Relaxed structures: PtPd14Bi

One point defect at a time was put into PtPd14Bi: Pt-on-Pd antisite (site 2 of 7); Pd vacancy (site 6 of 7). The perfect cell has 32 atoms. Its lattice was held, and the atoms relaxed.

A neutral Pt-on-Pd antisite (site 2 of 7) in PtPd14Bi (Amm2), 32-atom cell, relaxed in r2SCAN:
32
Lattice="0 -5.6512 0 9.1339 0 0 0 0 9.6132" pbc="T T T"
Pd 0 -2.826 0.021
Pd 0 0 0.015
Pd 2.249 -4.223 0.781
Pd 6.885 -4.223 0.781
Pd 2.249 -1.428 0.781
Pd 6.885 -1.428 0.781
Pt 4.567 -2.826 1.577
Bi 4.567 0 1.57
Pd 0 -4.237 2.434
Pd 0 -1.414 2.434
Pd 2.278 -2.826 3.183
Pd 6.856 -2.826 3.183
Pd 2.241 0 3.195
Pd 6.893 0 3.195
Pd 4.567 -4.242 3.973
Pd 4.567 -1.409 3.973
Pd 0 -2.826 4.82
Pt 0 0 4.825
Pd 2.251 -4.254 5.588
Pd 6.883 -4.254 5.588
Pd 2.251 -1.397 5.588
Pd 6.883 -1.397 5.588
Bi 4.567 -2.826 6.38
Pt 4.567 0 6.385
Pd 0 -4.25 7.226
Pd 0 -1.401 7.226
Pd 2.238 -2.826 8.008
Pd 6.896 -2.826 8.008
Pd 2.275 0 8.002
Pd 6.859 0 8.002
Pd 4.567 -4.236 8.778
Pd 4.567 -1.416 8.778

A neutral Pt-on-Pd antisite (site 2 of 7) in PtPd14Bi (Amm2), 32-atom cell, relaxed in PBEsol:
32
Lattice="0 -5.5967 0 9.0627 0 0 0 0 9.5457" pbc="T T T"
Pd 0 -2.798 0.01
Pd 0 0 0.006
Pd 2.228 -4.182 0.775
Pd 6.835 -4.182 0.775
Pd 2.228 -1.415 0.775
Pd 6.835 -1.415 0.775
Pt 4.531 -2.798 1.573
Bi 4.531 0 1.568
Pd 0 -4.196 2.405
Pd 0 -1.401 2.405
Pd 2.262 -2.798 3.162
Pd 6.801 -2.798 3.162
Pd 2.223 0 3.176
Pd 6.84 0 3.176
Pd 4.531 -4.201 3.954
Pd 4.531 -1.396 3.954
Pd 0 -2.798 4.777
Pt 0 0 4.782
Pd 2.23 -4.213 5.549
Pd 6.832 -4.213 5.549
Pd 2.23 -1.383 5.549
Pd 6.832 -1.383 5.549
Bi 4.531 -2.798 6.343
Pt 4.531 0 6.347
Pd 0 -4.208 7.168
Pd 0 -1.389 7.168
Pd 2.259 0 7.945
Pd 6.803 0 7.945
Pd 2.221 -2.798 7.954
Pd 6.842 -2.798 7.954
Pd 4.531 -4.195 8.726
Pd 4.531 -1.402 8.726

A neutral Pd vacancy (site 6 of 7) in PtPd14Bi (Amm2), 32-atom cell, relaxed in r2SCAN:
31
Lattice="0 -5.6512 0 9.1339 0 0 0 0 9.6132" pbc="T T T"
Pd 0 -2.835 0.004
Pd 0 -0.003 0.007
Pd 2.269 -4.243 0.792
Pd 6.865 -4.243 0.792
Pd 2.25 -1.446 0.778
Pd 6.884 -1.446 0.778
Pt 4.567 -2.886 1.603
Bi 4.567 -0.136 1.719
Pd 0 -4.206 2.414
Pd 0 -1.411 2.416
Pd 2.321 -2.802 3.197
Pd 6.813 -2.802 3.197
Pd 2.256 -0.001 3.203
Pd 6.878 -0.001 3.203
Pd 4.567 -4.253 4.006
Pd 0 -5.642 4.819
Pd 0 -2.806 4.805
Pd 2.254 -4.239 5.578
Pd 6.88 -4.239 5.578
Pd 2.286 -1.377 5.553
Pd 6.847 -1.377 5.553
Bi 4.567 -2.725 6.296
Pt 4.567 -5.607 6.401
Pd 0 -4.241 7.223
Pd 0 -1.409 7.222
Pd 2.256 -2.83 7.988
Pd 6.877 -2.83 7.988
Pd 2.275 -0.002 7.988
Pd 6.859 -0.002 7.988
Pd 4.567 -4.248 8.803
Pd 4.567 -1.417 8.797

A neutral Pd vacancy (site 6 of 7) in PtPd14Bi (Amm2), 32-atom cell, relaxed in PBEsol:
31
Lattice="0 -5.5967 0 9.0627 0 0 0 0 9.5457" pbc="T T T"
Pd 0 -0.006 0.002
Pd 2.248 -4.205 0.786
Pd 6.815 -4.205 0.786
Pd 2.23 -1.435 0.774
Pd 6.832 -1.435 0.774
Pt 4.531 -2.867 1.588
Bi 4.531 -0.139 1.718
Pd 0 -4.168 2.39
Pd 0 -1.399 2.394
Pd 2.303 -2.776 3.175
Pd 6.76 -2.776 3.175
Pd 2.232 0 3.185
Pd 6.831 0 3.185
Pd 4.531 -4.211 3.979
Pd 0 -5.586 4.78
Pd 0 -2.78 4.766
Pd 2.233 -4.196 5.54
Pd 6.83 -4.196 5.54
Pd 2.259 -1.36 5.518
Pd 6.804 -1.36 5.518
Bi 4.531 -2.69 6.244
Pt 4.531 -5.542 6.358
Pd 0 -4.201 7.166
Pd 0 -1.397 7.168
Pd 2.24 -2.803 7.936
Pd 6.823 -2.803 7.936
Pd 2.26 -0.002 7.934
Pd 6.803 -0.002 7.934
Pd 4.531 -4.205 8.743
Pd 4.531 -1.4 8.739
Pd 0 -2.81 9.543
